Relaxed structures: Na3VAs2Cl2

Hydrostatic pressure was applied to Na3VAs2Cl2. The atoms and the lattice relaxed at each pressure.

Na3VAs2Cl2 (Fmm2), at 0.5 GPa, relaxed in PBE (GPAW):
{"group": "Fmm2", "cell": {"a": 7.377, "b": 10.618, "c": 10.063}, "sites": [["As", "8c", 0, 0.1845, 0.9229], ["Cl", "8d", 0.2472, 0, 0.6695], ["Na", "4a", 0, 0, 0.4272], ["Na", "8b", 0.25, 0.25, 0.1757], ["V", "4a", 0, 0, 0.0364]]}

Na3VAs2Cl2 (Fmm2), at 0.5 GPa, relaxed in AM05 (VASP):
{"group": "Fmm2", "cell": {"a": 7.234, "b": 10.606, "c": 10.015}, "sites": [["As", "8c", 0, 0.1815, 0.9234], ["Cl", "8d", 0.2454, 0, 0.6699], ["Na", "4a", 0, 0, 0.4259], ["Na", "8b", 0.25, 0.25, 0.1745], ["V", "4a", 0, 0, 0.0387]]}

Na3VAs2Cl2 (Fmm2), at 0.5 GPa, relaxed in SCAN (VASP):
{"group": "Fmm2", "cell": {"a": 7.285, "b": 10.441, "c": 9.963}, "sites": [["As", "8c", 0, 0.1858, 0.9228], ["Cl", "8d", 0.2465, 0, 0.6687], ["Na", "4a", 0, 0, 0.428], ["Na", "8b", 0.25, 0.25, 0.1773], ["V", "4a", 0, 0, 0.0346]]}

Na3VAs2Cl2 (Fmm2), at 0.5 GPa, relaxed in vdW-DF-cx (SIESTA):
{"group": "Fmm2", "cell": {"a": 7.162, "b": 10.655, "c": 10.004}, "sites": [["As", "8c", 0, 0.1842, 0.9233], ["Cl", "8d", 0.2421, 0, 0.6714], ["Na", "4a", 0, 0, 0.4226], ["Na", "8b", 0.25, 0.25, 0.1755], ["V", "4a", 0, 0, 0.0372]]}

Na3VAs2Cl2 (Fmm2), at 1 GPa, relaxed in PBE (GPAW):
{"group": "Fmm2", "cell": {"a": 7.28, "b": 10.575, "c": 10.007}, "sites": [["As", "8c", 0, 0.1853, 0.9228], ["Cl", "8d", 0.2445, 0, 0.6701], ["Na", "4a", 0, 0, 0.427], ["Na", "8b", 0.25, 0.25, 0.1753], ["V", "4a", 0, 0, 0.0366]]}

Na3VAs2Cl2 (Fmm2), at 1 GPa, relaxed in AM05 (VASP):
{"group": "Fmm2", "cell": {"a": 7.139, "b": 10.551, "c": 9.97}, "sites": [["As", "8c", 0, 0.1826, 0.9234], ["Cl", "8d", 0.2431, 0, 0.6708], ["Na", "4a", 0, 0, 0.4238], ["Na", "8b", 0.25, 0.25, 0.1746], ["V", "4a", 0, 0, 0.0388]]}

Na3VAs2Cl2 (Fmm2), at 1 GPa, relaxed in SCAN (VASP):
{"group": "Fmm2", "cell": {"a": 7.194, "b": 10.404, "c": 9.909}, "sites": [["As", "8c", 0, 0.1871, 0.9228], ["Cl", "8d", 0.245, 0, 0.6695], ["Na", "4a", 0, 0, 0.4274], ["Na", "8b", 0.25, 0.25, 0.177], ["V", "4a", 0, 0, 0.0339]]}

Na3VAs2Cl2 (Fmm2), at 1 GPa, relaxed in vdW-DF-cx (SIESTA):
{"group": "Fmm2", "cell": {"a": 7.096, "b": 10.597, "c": 9.956}, "sites": [["As", "8c", 0, 0.1855, 0.9231], ["Cl", "8d", 0.2406, 0, 0.6719], ["Na", "4a", 0, 0, 0.4221], ["Na", "8b", 0.25, 0.25, 0.1754], ["V", "4a", 0, 0, 0.037]]}

Na3VAs2Cl2 (Fmm2), at 2 GPa, relaxed in PBE (GPAW):
{"group": "Fmm2", "cell": {"a": 7.124, "b": 10.484, "c": 9.917}, "sites": [["As", "8c", 0, 0.1873, 0.923], ["Cl", "8d", 0.2411, 0, 0.6718], ["Na", "4a", 0, 0, 0.4237], ["Na", "8b", 0.25, 0.25, 0.1751], ["V", "4a", 0, 0, 0.0367]]}

Na3VAs2Cl2 (Fmm2), at 2 GPa, relaxed in AM05 (VASP):
{"group": "Fmm2", "cell": {"a": 6.995, "b": 10.455, "c": 9.878}, "sites": [["As", "8c", 0, 0.1846, 0.9231], ["Cl", "8d", 0.2398, 0, 0.6721], ["Na", "4a", 0, 0, 0.4222], ["Na", "8b", 0.25, 0.25, 0.1744], ["V", "4a", 0, 0, 0.0387]]}

Na3VAs2Cl2 (Fmm2), at 2 GPa, relaxed in SCAN (VASP):
{"group": "Fmm2", "cell": {"a": 7.067, "b": 10.322, "c": 9.807}, "sites": [["As", "8c", 0, 0.1888, 0.9229], ["Cl", "8d", 0.2425, 0, 0.672], ["Na", "4a", 0, 0, 0.4257], ["Na", "8b", 0.25, 0.25, 0.175], ["V", "4a", 0, 0, 0.0345]]}

Na3VAs2Cl2 (Fmm2), at 2 GPa, relaxed in vdW-DF-cx (SIESTA):
{"group": "Fmm2", "cell": {"a": 6.976, "b": 10.509, "c": 9.863}, "sites": [["As", "8c", 0, 0.1873, 0.9229], ["Cl", "8d", 0.2381, 0, 0.6733], ["Na", "4a", 0, 0, 0.4217], ["Na", "8b", 0.25, 0.25, 0.1745], ["V", "4a", 0, 0, 0.0369]]}
